Computed properties of LaOs2In2B (P4/mmm)

LaOs2In2B was built from LaRu2Al2B (P4/mmm) by replacing Al by In, then replacing Ru by Os.

Method
The geometry is from r2SCAN (VASP, 520 eV cutoff) under symmetry constraints. Single-point runs followed with the hybrid HSE06 (VASP). Values from PBEsol (VASP) and the machine-learned potential PET-OMat-S follow a separate relaxation.

Computing times, on virtual CPUs of a shared Intel Xeon server
Method | k-points | One run
r2SCAN (VASP) | 9×9×7 | not given
r2SCAN (GPAW) | 9×9×7 | 1.8 min on 8 CPUs
PBEsol (VASP) | 9×9×7 | not given
LAK (VASP) | 9×9×7 | not given
HSE06 (VASP) | 8×8×6 | not given
PET-OMat-S | n/a | under 1 s on 1 CPU
One run is the wall time to compute the 6-atom cell from scratch, at fixed geometry with those k-points, plus any analysis of its bands, orbitals and charges, which differs between methods. HSE06 (VASP) takes its exact exchange from every second k-point along each axis.

A machine-learned potential finds that this structure, once disturbed, distorts and gains at least 9 meV per atom. HSE06 tends to make a metal's bands too wide and its moments too large, so a GGA is often nearer to measurement. The density of states is a broadened average over interpolated bands, and can be 20% or more from the value at the Fermi level itself.

Properties
Method | Formation energy (eV/atom) | Volume per atom (Å³) | Bulk modulus (GPa) | Density of states at E_F (states/eV per atom)
r2SCAN | −0.292 | 18.82 | n/a | 0.32
HSE06 | n/a | n/a | n/a | 0.19
PBEsol | −0.198 | 18.39 | n/a | 0.35
PET-OMat-S | −0.183 | 19.08 | 132 | n/a

It has no band gap in r2SCAN, and the states at the Fermi level are mainly Os d. It has none in HSE06 either.

Stability
At 0 K, PET-OMat-S finds it unstable, with imaginary vibration in a supercell of 48 atoms (down to 42i cm⁻¹).

Structure
The crystal is tetragonal (P4/mmm). Its primitive cell in JSON:
{"lattice_angstrom": [[4.3203, 0.0, 0.0], [0.0, 4.3203, 0.0], [0.0, 0.0, 6.0508]], "species": ["B", "In", "In", "Os", "Os", "La"], "fractional": [[0.0, 0.0, 0.5], [0.5, 0.5, 0.2294], [0.5, 0.5, 0.7706], [0.0, 0.5, 0.5], [0.5, 0.0, 0.5], [0.0, 0.0, 0.0]]}